Relaxed structures: TaSTe

Biaxial strain was applied to a sheet of TaSTe in its plane. Positive strain is tensile. Only the atoms relaxed in the strained cells.

A sheet of TaSTe, relaxed in PBE (VASP):
3
Lattice="3.5405 0 0 -1.7702 3.0662 0 0 0 16.39" pbc="T T F"
S 1.77 1.022 6.531
Ta 0 0 7.93
Te 0 2.044 9.868

A sheet of TaSTe, +1% biaxial strain in its plane, relaxed in PBE (VASP):
3
Lattice="3.5759 0 0 -1.7879 3.0968 0 0 0 16.39" pbc="T T F"
S 1.788 1.032 6.548
Ta 0 0 7.929
Te 0 2.065 9.852

A sheet of TaSTe, +2% biaxial strain in its plane, relaxed in PBE (VASP):
3
Lattice="3.6113 0 0 -1.8057 3.1275 0 0 0 16.39" pbc="T T F"
S 1.806 1.042 6.564
Ta 0 0 7.928
Te 0 2.085 9.837

A sheet of TaSTe, +4% biaxial strain in its plane, relaxed in PBE (VASP):
3
Lattice="3.6821 0 0 -1.8411 3.1888 0 0 0 16.39" pbc="T T F"
S 1.841 1.063 6.598
Ta 0 0 7.926
Te 0 2.126 9.805
